Relaxed structures: ZrTi2NbN4

In ZrTi2NbN4, one Ti atom in 8 (site 1 of 2) was replaced by Sn or Hf. All runs used one cell of 32 atoms, in which the atoms and the lattice relaxed.

ZrTi2NbN4 (P4mm), relaxed in r2SCAN:
{"group": "P4mm", "cell": {"a": 3.106, "c": 8.734}, "sites": [["N", "1a", 0, 0, 0.2411], ["N", "1a", 0, 0, 0.7576], ["N", "1b", 0.5, 0.5, 0.507], ["N", "1b", 0.5, 0.5, 0.9945], ["Nb", "1b", 0.5, 0.5, 0.2388], ["Ti", "1a", 0, 0, 0.9966], ["Ti", "1b", 0.5, 0.5, 0.7617], ["Zr", "1a", 0, 0, 0.5026]]}

ZrTi2NbN4 (P4mm), relaxed in r2SCAN+rVV10:
{"group": "P4mm", "cell": {"a": 3.1, "c": 8.716}, "sites": [["N", "1a", 0, 0, 0.2411], ["N", "1a", 0, 0, 0.7577], ["N", "1b", 0.5, 0.5, 0.5071], ["N", "1b", 0.5, 0.5, 0.9945], ["Nb", "1b", 0.5, 0.5, 0.2393], ["Ti", "1a", 0, 0, 0.9966], ["Ti", "1b", 0.5, 0.5, 0.7613], ["Zr", "1a", 0, 0, 0.5025]]}

ZrTi2NbN4 (P4mm), relaxed in HSE06:
{"group": "P4mm", "cell": {"a": 3.087, "c": 8.677}, "sites": [["N", "1a", 0, 0, 0.2411], ["N", "1a", 0, 0, 0.7577], ["N", "1b", 0.5, 0.5, 0.5076], ["N", "1b", 0.5, 0.5, 0.9937], ["Nb", "1b", 0.5, 0.5, 0.2386], ["Ti", "1a", 0, 0, 0.9978], ["Ti", "1b", 0.5, 0.5, 0.762], ["Zr", "1a", 0, 0, 0.5015]]}

ZrTi2NbN4 (P4mm), relaxed in HSE12s:
{"group": "P4mm", "cell": {"a": 3.079, "c": 8.652}, "sites": [["N", "1a", 0, 0, 0.2407], ["N", "1a", 0, 0, 0.758], ["N", "1b", 0.5, 0.5, 0.508], ["N", "1b", 0.5, 0.5, 0.9934], ["Nb", "1b", 0.5, 0.5, 0.239], ["Ti", "1a", 0, 0, 0.9981], ["Ti", "1b", 0.5, 0.5, 0.7616], ["Zr", "1a", 0, 0, 0.5012]]}

Sn substituting for Ti (site 1 of 2) in ZrTi2NbN4 (P4mm), 1 in 8, relaxed in r2SCAN:
{"group": "I4mm", "cell": {"a": 6.259, "c": 17.528}, "sites": [["N", "2a", 0, 0, 0.1242], ["N", "2a", 0, 0, 0.3817], ["N", "2a", 0, 0, 0.6214], ["N", "2a", 0, 0, 0.8829], ["N", "4b", 0, 0.5, 0.1212], ["N", "4b", 0, 0.5, 0.3792], ["N", "8c", 0.2491, 0.2491, 0.5018], ["N", "8c", 0.2496, 0.2496, 0.2453], ["Nb", "8c", 0.2413, 0.2413, 0.3761], ["Sn", "2a", 0, 0, 0.0059], ["Ti", "2a", 0, 0, 0.5023], ["Ti", "4b", 0, 0.5, 0.0009], ["Ti", "8c", 0.2361, 0.2361, 0.6221], ["Zr", "2a", 0, 0, 0.2512], ["Zr", "2a", 0, 0, 0.7482], ["Zr", "4b", 0, 0.5, 0.249]]}

Sn substituting for Ti (site 1 of 2) in ZrTi2NbN4 (P4mm), 1 in 8, relaxed in PBEsol:
{"group": "I4mm", "cell": {"a": 6.218, "c": 17.408}, "sites": [["N", "2a", 0, 0, 0.1251], ["N", "2a", 0, 0, 0.3809], ["N", "2a", 0, 0, 0.6211], ["N", "2a", 0, 0, 0.8823], ["N", "4b", 0, 0.5, 0.121], ["N", "4b", 0, 0.5, 0.3788], ["N", "8c", 0.2478, 0.2478, 0.5017], ["N", "8c", 0.2495, 0.2495, 0.2458], ["Nb", "8c", 0.2424, 0.2424, 0.3762], ["Sn", "2a", 0, 0, 0.0063], ["Ti", "2a", 0, 0, 0.5016], ["Ti", "4b", 0, 0.5, 0.001], ["Ti", "8c", 0.2366, 0.2366, 0.6225], ["Zr", "2a", 0, 0, 0.2513], ["Zr", "2a", 0, 0, 0.7481], ["Zr", "4b", 0, 0.5, 0.2485]]}

Sn substituting for Ti (site 1 of 2) in ZrTi2NbN4 (P4mm), 1 in 8, relaxed in r2SCAN+rVV10:
{"group": "I4mm", "cell": {"a": 6.246, "c": 17.495}, "sites": [["N", "2a", 0, 0, 0.1242], ["N", "2a", 0, 0, 0.3817], ["N", "2a", 0, 0, 0.6213], ["N", "2a", 0, 0, 0.883], ["N", "4b", 0, 0.5, 0.1212], ["N", "4b", 0, 0.5, 0.3792], ["N", "8c", 0.2491, 0.2491, 0.5018], ["N", "8c", 0.2496, 0.2496, 0.2453], ["Nb", "8c", 0.2417, 0.2417, 0.376], ["Sn", "2a", 0, 0, 0.0059], ["Ti", "2a", 0, 0, 0.5022], ["Ti", "4b", 0, 0.5, 0.0009], ["Ti", "8c", 0.2364, 0.2364, 0.6222], ["Zr", "2a", 0, 0, 0.2514], ["Zr", "2a", 0, 0, 0.7483], ["Zr", "4b", 0, 0.5, 0.249]]}

Sn substituting for Ti (site 1 of 2) in ZrTi2NbN4 (P4mm), 1 in 8, relaxed in HSE06:
{"group": "I4mm", "cell": {"a": 6.222, "c": 17.421}, "sites": [["N", "2a", 0, 0, 0.124], ["N", "2a", 0, 0, 0.3813], ["N", "2a", 0, 0, 0.6213], ["N", "2a", 0, 0, 0.8834], ["N", "4b", 0, 0.5, 0.1211], ["N", "4b", 0, 0.5, 0.379], ["N", "8c", 0.2493, 0.2493, 0.5022], ["N", "8c", 0.2494, 0.2494, 0.2452], ["Nb", "8c", 0.2409, 0.2409, 0.3764], ["Sn", "2a", 0, 0, 0.0062], ["Ti", "2a", 0, 0, 0.5024], ["Ti", "4b", 0, 0.5, 0.4995], ["Ti", "8c", 0.2341, 0.2341, 0.622], ["Zr", "2a", 0, 0, 0.2512], ["Zr", "2a", 0, 0, 0.748], ["Zr", "4b", 0, 0.5, 0.2498]]}

Sn substituting for Ti (site 1 of 2) in ZrTi2NbN4 (P4mm), 1 in 8, relaxed in HSE12s:
{"group": "I4mm", "cell": {"a": 6.206, "c": 17.367}, "sites": [["N", "2a", 0, 0, 0.1236], ["N", "2a", 0, 0, 0.3811], ["N", "2a", 0, 0, 0.6213], ["N", "2a", 0, 0, 0.8838], ["N", "4b", 0, 0.5, 0.121], ["N", "4b", 0, 0.5, 0.3794], ["N", "8c", 0.2492, 0.2492, 0.2449], ["N", "8c", 0.2495, 0.2495, 0.5024], ["Nb", "8c", 0.2415, 0.2415, 0.3762], ["Sn", "2a", 0, 0, 0.006], ["Ti", "2a", 0, 0, 0.5021], ["Ti", "4b", 0, 0.5, 0.4994], ["Ti", "8c", 0.2345, 0.2345, 0.6222], ["Zr", "2a", 0, 0, 0.2511], ["Zr", "2a", 0, 0, 0.7485], ["Zr", "4b", 0, 0.5, 0.2501]]}

Hf substituting for Ti (site 1 of 2) in ZrTi2NbN4 (P4mm), 1 in 8, relaxed in r2SCAN:
{"group": "I4mm", "cell": {"a": 6.233, "c": 17.543}, "sites": [["Hf", "2a", 0, 0, 0.0016], ["N", "2a", 0, 0, 0.1237], ["N", "2a", 0, 0, 0.3801], ["N", "2a", 0, 0, 0.6213], ["N", "2a", 0, 0, 0.8766], ["N", "4b", 0, 0.5, 0.1214], ["N", "4b", 0, 0.5, 0.3792], ["N", "8c", 0.2466, 0.2466, 0.5028], ["N", "8c", 0.2499, 0.2499, 0.2463], ["Nb", "8c", 0.2476, 0.2476, 0.3787], ["Ti", "2a", 0, 0, 0.5017], ["Ti", "4b", 0, 0.5, 0.0018], ["Ti", "8c", 0.2457, 0.2457, 0.6208], ["Zr", "2a", 0, 0, 0.2491], ["Zr", "2a", 0, 0, 0.7492], ["Zr", "4b", 0, 0.5, 0.2487]]}

Hf substituting for Ti (site 1 of 2) in ZrTi2NbN4 (P4mm), 1 in 8, relaxed in PBEsol:
{"group": "I4mm", "cell": {"a": 6.189, "c": 17.418}, "sites": [["Hf", "2a", 0, 0, 0.0016], ["N", "2a", 0, 0, 0.124], ["N", "2a", 0, 0, 0.3802], ["N", "2a", 0, 0, 0.6211], ["N", "2a", 0, 0, 0.8762], ["N", "4b", 0, 0.5, 0.1213], ["N", "4b", 0, 0.5, 0.3792], ["N", "8c", 0.2459, 0.2459, 0.5026], ["N", "8c", 0.2499, 0.2499, 0.2466], ["Nb", "8c", 0.248, 0.248, 0.3783], ["Ti", "2a", 0, 0, 0.5019], ["Ti", "4b", 0, 0.5, 0.002], ["Ti", "8c", 0.2465, 0.2465, 0.6213], ["Zr", "2a", 0, 0, 0.2493], ["Zr", "2a", 0, 0, 0.7486], ["Zr", "4b", 0, 0.5, 0.2486]]}

Hf substituting for Ti (site 1 of 2) in ZrTi2NbN4 (P4mm), 1 in 8, relaxed in r2SCAN+rVV10:
{"group": "I4mm", "cell": {"a": 6.221, "c": 17.51}, "sites": [["Hf", "2a", 0, 0, 0.0015], ["N", "2a", 0, 0, 0.1237], ["N", "2a", 0, 0, 0.3802], ["N", "2a", 0, 0, 0.6213], ["N", "2a", 0, 0, 0.8766], ["N", "4b", 0, 0.5, 0.1214], ["N", "4b", 0, 0.5, 0.3793], ["N", "8c", 0.2465, 0.2465, 0.5028], ["N", "8c", 0.2499, 0.2499, 0.2463], ["Nb", "8c", 0.2476, 0.2476, 0.3785], ["Ti", "2a", 0, 0, 0.5017], ["Ti", "4b", 0, 0.5, 0.0018], ["Ti", "8c", 0.2458, 0.2458, 0.6209], ["Zr", "2a", 0, 0, 0.2492], ["Zr", "2a", 0, 0, 0.7492], ["Zr", "4b", 0, 0.5, 0.2487]]}

Hf substituting for Ti (site 1 of 2) in ZrTi2NbN4 (P4mm), 1 in 8, relaxed in HSE06:
{"group": "I4mm", "cell": {"a": 6.198, "c": 17.436}, "sites": [["Hf", "2a", 0, 0, 0.0012], ["N", "2a", 0, 0, 0.124], ["N", "2a", 0, 0, 0.3801], ["N", "2a", 0, 0, 0.6211], ["N", "2a", 0, 0, 0.8763], ["N", "4b", 0, 0.5, 0.1213], ["N", "4b", 0, 0.5, 0.3792], ["N", "8c", 0.2456, 0.2456, 0.5033], ["N", "8c", 0.2498, 0.2498, 0.2461], ["Nb", "8c", 0.2477, 0.2477, 0.3788], ["Ti", "2a", 0, 0, 0.5011], ["Ti", "4b", 0, 0.5, 0.001], ["Ti", "8c", 0.2455, 0.2455, 0.6208], ["Zr", "2a", 0, 0, 0.2497], ["Zr", "2a", 0, 0, 0.7495], ["Zr", "4b", 0, 0.5, 0.2492]]}

Hf substituting for Ti (site 1 of 2) in ZrTi2NbN4 (P4mm), 1 in 8, relaxed in HSE12s:
{"group": "I4mm", "cell": {"a": 6.183, "c": 17.389}, "sites": [["Hf", "2a", 0, 0, 0.0009], ["N", "2a", 0, 0, 0.1241], ["N", "2a", 0, 0, 0.3804], ["N", "2a", 0, 0, 0.621], ["N", "2a", 0, 0, 0.8761], ["N", "4b", 0, 0.5, 0.1212], ["N", "4b", 0, 0.5, 0.3794], ["N", "8c", 0.2453, 0.2453, 0.5034], ["N", "8c", 0.2499, 0.2499, 0.2458], ["Nb", "8c", 0.2478, 0.2478, 0.3786], ["Ti", "2a", 0, 0, 0.501], ["Ti", "4b", 0, 0.5, 0.0009], ["Ti", "8c", 0.2459, 0.2459, 0.6209], ["Zr", "2a", 0, 0, 0.2501], ["Zr", "2a", 0, 0, 0.7496], ["Zr", "4b", 0, 0.5, 0.2495]]}
